Relaxed structures from a DFT study of a vacancy on Al's site in AlP (F-43m)

They can include metastable forms, forms that only their symmetry keeps from distorting, and reference structures, such as a clean host or a free molecule. Many lattices were held, and may come from another functional.

A supercell with the defect (31 Al and 32 P atoms, charge -3), relaxed in r2SCAN:
63
Lattice="0 10.945 0 -10.945 0 0 0 0 10.945" pbc="T T T"
Al -5.472 0 -0.001
Al -5.472 5.473 0
Al 0 5.473 -0.001
Al -8.266 2.679 0.07
Al -2.678 8.267 0.069
P -9.647 1.298 1.299
P -1.299 9.646 1.299
P -4.087 1.364 1.365
P -6.84 4.105 1.361
P -1.365 4.086 1.365
P -4.106 6.839 1.361
P -9.581 6.858 1.365
P -6.859 9.58 1.365
Al -8.266 0.071 2.678
Al -10.875 2.679 2.678
Al -5.47 2.724 2.723
Al -8.221 5.475 2.723
Al -2.723 5.471 2.723
Al -5.474 8.222 2.723
Al -0.069 8.267 2.677
Al -2.678 10.876 2.678
P -6.84 1.36 4.106
P -1.365 1.364 4.087
P -9.585 4.105 4.106
P -4.102 4.101 4.102
P -6.844 6.843 4.102
P -1.361 6.839 4.105
P -9.581 9.58 4.087
P -4.106 9.584 4.106
Al -5.472 0.001 5.472
Al 0 0 5.472
Al -8.221 2.724 5.474
Al -2.723 2.724 5.47
Al -5.472 5.473 5.472
Al 0.001 5.473 5.472
Al -8.221 8.222 5.47
Al -2.723 8.222 5.474
P -4.106 1.36 6.84
P -6.844 4.101 6.844
P -1.361 4.105 6.84
P -9.585 6.839 6.84
P -4.102 6.843 6.844
P -6.84 9.584 6.84
P -9.581 1.364 6.859
P -1.365 9.58 6.859
Al -5.474 2.724 8.221
Al -8.221 5.471 8.221
Al -2.723 5.474 8.221
Al -5.471 8.222 8.221
Al -2.678 0.07 8.266
Al -0.069 2.678 8.266
Al -10.875 8.267 8.266
Al -8.266 10.876 8.266
P -1.299 1.298 9.647
P -6.859 1.364 9.581
P -9.581 4.086 9.581
P -4.106 4.105 9.585
P -6.841 6.839 9.585
P -1.365 6.858 9.581
P -9.647 9.646 9.647
P -4.087 9.58 9.581
Al -2.678 2.679 10.875
Al -8.267 8.267 10.875

A supercell with the defect (107 Al and 108 P atoms, charge -3), relaxed in r2SCAN:
215
Lattice="0 16.4175 0 -16.4175 0 0 0 0 16.4175" pbc="T T T"
Al -10.979 0 0
Al -5.438 0.001 -0.001
Al -8.209 2.729 0
Al 0 5.438 0
Al -10.952 5.466 0.007
Al -13.688 8.208 0
Al -8.208 8.209 0.001
Al -2.729 8.209 0
Al -5.465 10.952 0.006
Al 0.001 10.979 -0.001
Al -8.208 13.688 0
Al -13.749 2.668 0.075
Al -2.667 13.75 0.071
P -15.129 1.288 1.292
P -1.285 15.132 1.285
P -9.583 1.366 1.367
P -4.078 1.365 1.364
P -12.314 4.103 1.358
P -6.838 4.101 1.369
P -1.364 4.078 1.364
P -15.052 6.834 1.367
P -9.575 6.842 1.368
P -4.101 6.838 1.369
P -12.316 9.58 1.369
P -6.842 9.576 1.367
P -1.366 9.583 1.366
P -15.053 12.339 1.364
P -9.58 12.316 1.369
P -4.102 12.315 1.356
P -12.34 15.053 1.364
P -6.834 15.052 1.366
Al -8.208 0 2.729
Al -13.747 0.074 2.671
Al -16.344 2.671 2.671
Al -10.962 2.734 2.734
Al -5.448 2.717 2.716
Al -2.716 5.449 2.716
Al -13.683 5.455 2.734
Al -8.207 5.467 2.733
Al -10.95 8.21 2.733
Al -5.466 8.208 2.732
Al 0 8.209 2.729
Al -13.701 10.97 2.716
Al -8.209 10.951 2.732
Al -2.733 10.964 2.733
Al -10.969 13.701 2.716
Al -5.454 13.685 2.733
Al -0.071 13.75 2.667
Al -2.667 16.346 2.667
P -12.313 1.358 4.105
P -6.837 1.369 4.101
P -1.364 1.365 4.078
P -15.06 4.105 4.105
P -9.577 4.103 4.103
P -4.1 4.1 4.1
P -12.314 6.84 4.103
P -6.839 6.84 4.103
P -1.369 6.838 4.101
P -15.048 9.58 4.101
P -9.578 9.578 4.103
P -4.102 9.579 4.102
P -12.317 12.317 4.1
P -6.839 12.315 4.102
P -1.356 12.315 4.102
P -9.58 15.049 4.101
P -15.053 15.054 4.078
P -4.102 15.061 4.102
Al 0.001 0.001 5.438
Al -2.716 2.717 5.448
Al -13.701 13.702 5.448
Al -10.95 0.006 5.467
Al -13.683 2.734 5.456
Al -8.207 2.733 5.467
Al -16.412 5.467 5.467
Al -10.948 5.469 5.47
Al -5.465 5.465 5.465
Al -13.685 8.21 5.467
Al -8.208 8.209 5.469
Al -2.732 8.208 5.466
Al -5.469 10.949 5.469
Al -10.952 10.953 5.465
Al -0.006 10.952 5.465
Al -8.209 13.685 5.466
Al -2.733 13.685 5.454
Al -5.465 16.412 5.465
P -15.051 1.366 6.835
P -9.575 1.368 6.843
P -4.101 1.369 6.837
P -12.315 4.103 6.841
P -6.839 4.104 6.839
P -1.369 4.101 6.838
P -15.05 6.842 6.843
P -9.577 6.84 6.841
P -4.103 6.84 6.839
P -12.314 9.578 6.839
P -6.84 9.578 6.84
P -1.367 9.576 6.842
P -15.048 12.316 6.837
P -9.578 12.314 6.839
P -4.102 12.315 6.839
P -12.316 15.048 6.838
P -6.842 15.05 6.842
P -1.366 15.052 6.834
Al -13.688 0 8.209
Al -8.208 -0.001 8.208
Al -2.729 0 8.208
Al -10.951 2.732 8.211
Al -5.467 2.733 8.207
Al 0 2.729 8.209
Al -13.685 5.466 8.211
Al -8.209 5.469 8.209
Al -2.733 5.467 8.207
Al -10.948 8.208 8.209
Al -5.469 8.209 8.208
Al -0.001 8.209 8.208
Al -8.208 10.948 8.208
Al -13.685 10.95 8.207
Al -2.732 10.951 8.209
Al -10.95 13.685 8.207
Al -5.466 13.685 8.209
Al 0 13.688 8.208
P -12.317 1.368 9.581
P -6.843 1.368 9.575
P -1.367 1.366 9.583
P -15.049 4.1 9.581
P -9.579 4.103 9.579
P -4.103 4.103 9.577
P -12.314 6.839 9.579
P -6.841 6.84 9.577
P -1.368 6.842 9.575
P -15.05 9.575 9.575
P -9.577 9.577 9.577
P -4.103 9.578 9.578
P -12.314 12.314 9.577
P -6.839 12.314 9.578
P -1.369 12.316 9.58
P -9.575 15.049 9.575
P -4.101 15.049 9.58
P -15.052 15.051 9.583
Al -5.47 5.469 10.948
Al -8.209 8.208 10.948
Al -10.948 10.948 10.948
Al -5.467 0.006 10.95
Al 0 0 10.979
Al -13.703 2.715 10.971
Al -8.211 2.732 10.951
Al -2.734 2.734 10.962
Al -10.953 5.464 10.953
Al -0.007 5.466 10.952
Al -13.685 8.207 10.951
Al -2.733 8.21 10.95
Al -16.412 10.951 10.95
Al -5.465 10.953 10.952
Al -13.683 13.683 10.962
Al -8.207 13.685 10.95
Al -2.716 13.701 10.969
Al -10.952 16.411 10.952
P -15.055 1.363 12.341
P -9.581 1.368 12.317
P -4.105 1.358 12.313
P -12.319 4.099 12.319
P -6.841 4.103 12.315
P -1.358 4.103 12.314
P -15.049 6.836 12.317
P -9.579 6.839 12.314
P -4.103 6.84 12.314
P -12.315 9.577 12.315
P -6.839 9.578 12.314
P -1.369 9.58 12.316
P -15.06 12.312 12.313
P -9.577 12.314 12.314
P -4.1 12.317 12.317
P -6.838 15.048 12.316
P -12.314 15.059 12.314
P -1.364 15.053 12.34
Al -8.209 0 13.688
Al -2.671 0.074 13.747
Al -10.971 2.715 13.703
Al -5.456 2.734 13.683
Al -0.075 2.668 13.749
Al -13.703 5.447 13.703
Al -8.211 5.466 13.685
Al -2.734 5.455 13.683
Al -10.951 8.207 13.685
Al -5.467 8.21 13.685
Al 0 8.208 13.688
Al -13.683 10.962 13.683
Al -8.207 10.95 13.685
Al -2.716 10.97 13.701
Al -16.344 13.747 13.747
Al -10.962 13.683 13.683
Al -5.448 13.702 13.701
Al -13.749 16.343 13.749
P -9.581 4.1 15.049
P -12.317 6.836 15.049
P -6.843 6.842 15.05
P -9.575 9.575 15.05
P -4.101 9.58 15.048
P -6.837 12.316 15.048
P -1.292 1.288 15.129
P -12.341 1.363 15.055
P -6.835 1.366 15.051
P -15.055 4.076 15.055
P -4.105 4.105 15.06
P -1.367 6.834 15.052
P -15.051 9.582 15.051
P -12.313 12.312 15.06
P -1.364 12.339 15.053
P -15.129 15.125 15.129
P -9.583 15.051 15.052
P -4.078 15.054 15.053
Al -2.671 2.671 16.344
Al -13.747 13.747 16.344
Al -5.467 5.467 16.412
Al -10.95 10.951 16.412

A supercell with the defect (31 Al and 32 P atoms, charge -3), relaxed in HSE06 with r2SCAN's correction to the forces for the k-mesh:
63
Lattice="0 10.9393 0 -10.9393 0 0 0 0 10.9393" pbc="T T T"
Al -5.469 0.001 -0.001
Al -5.469 5.47 -0.001
Al 0 5.47 -0.001
Al -8.264 2.675 0.072
Al -2.674 8.265 0.072
P -9.652 1.287 1.288
P -1.287 9.652 1.287
P -4.084 1.363 1.364
P -6.837 4.102 1.361
P -1.364 4.083 1.364
P -4.103 6.836 1.361
P -9.576 6.855 1.364
P -6.857 9.575 1.364
Al -8.264 0.073 2.674
Al -10.866 2.675 2.674
Al -5.467 2.722 2.721
Al -8.217 5.472 2.721
Al -2.721 5.468 2.721
Al -5.472 8.218 2.721
Al -0.072 8.265 2.674
Al -2.674 10.867 2.674
P -6.838 1.36 4.103
P -1.364 1.363 4.084
P -9.58 4.102 4.103
P -4.1 4.099 4.1
P -6.841 6.84 4.1
P -1.361 6.836 4.103
P -9.576 9.575 4.084
P -4.103 9.578 4.103
Al -5.469 0.001 5.469
Al 0 0 5.469
Al -8.217 2.722 5.471
Al -2.721 2.722 5.467
Al -5.469 5.47 5.469
Al 0.001 5.47 5.469
Al -8.217 8.218 5.467
Al -2.721 8.218 5.471
P -4.103 1.36 6.838
P -6.841 4.099 6.841
P -1.36 4.102 6.837
P -9.58 6.837 6.838
P -4.1 6.839 6.841
P -6.837 9.579 6.837
P -9.576 1.363 6.856
P -1.364 9.575 6.856
Al -5.471 2.722 8.217
Al -8.217 5.468 8.217
Al -2.721 5.472 8.217
Al -5.467 8.218 8.217
Al -2.674 0.073 8.264
Al -0.072 2.675 8.264
Al -10.867 8.265 8.264
Al -8.264 10.868 8.264
P -6.856 1.363 9.576
P -9.576 4.083 9.576
P -4.103 4.102 9.58
P -6.838 6.837 9.58
P -1.364 6.856 9.576
P -4.084 9.575 9.576
P -1.288 1.287 9.652
P -9.652 9.651 9.652
Al -2.674 2.675 10.867
Al -8.264 8.265 10.867

A supercell with the defect (31 Al and 32 P atoms, charge -3), relaxed in PBEsol with r2SCAN's correction to the forces for the k-mesh:
63
Lattice="0 10.9427 0 -10.9427 0 0 0 0 10.9427" pbc="T T T"
Al -5.471 0 0
Al -5.471 5.472 0
Al 0 5.472 0
Al -8.275 2.667 0.077
Al -2.666 8.276 0.077
P -9.691 1.252 1.253
P -1.253 9.69 1.253
P -4.081 1.363 1.364
P -6.844 4.099 1.359
P -1.364 4.08 1.364
P -4.1 6.843 1.359
P -9.58 6.862 1.364
P -6.863 9.579 1.364
Al -8.275 0.078 2.666
Al -10.865 2.667 2.666
Al -5.468 2.722 2.721
Al -8.221 5.475 2.721
Al -2.721 5.469 2.721
Al -5.474 8.222 2.721
Al -0.077 8.276 2.666
Al -2.666 10.866 2.666
P -6.844 1.358 4.1
P -1.364 1.363 4.081
P -9.585 4.099 4.1
P -4.101 4.1 4.101
P -6.843 6.842 4.101
P -1.359 6.843 4.1
P -9.58 9.579 4.081
P -4.1 9.584 4.1
Al -5.471 0 5.471
Al 0 0 5.471
Al -8.221 2.722 5.474
Al -2.721 2.722 5.468
Al -5.471 5.472 5.471
Al 0 5.472 5.471
Al -8.221 8.222 5.468
Al -2.721 8.222 5.474
P -4.1 1.358 6.844
P -6.843 4.1 6.843
P -1.359 4.099 6.844
P -9.585 6.843 6.844
P -4.101 6.842 6.843
P -6.844 9.584 6.844
P -9.58 1.363 6.863
P -1.364 9.579 6.863
Al -5.474 2.722 8.221
Al -8.221 5.469 8.221
Al -2.721 5.475 8.221
Al -5.468 8.222 8.221
Al -2.666 0.078 8.275
Al -0.077 2.667 8.275
Al -10.865 8.276 8.275
Al -8.275 10.866 8.275
P -6.863 1.363 9.58
P -9.58 4.08 9.58
P -4.1 4.099 9.585
P -6.844 6.843 9.585
P -1.364 6.862 9.58
P -4.081 9.579 9.58
P -1.253 1.252 9.691
P -9.691 9.69 9.691
Al -2.666 2.667 10.865
Al -8.275 8.276 10.865
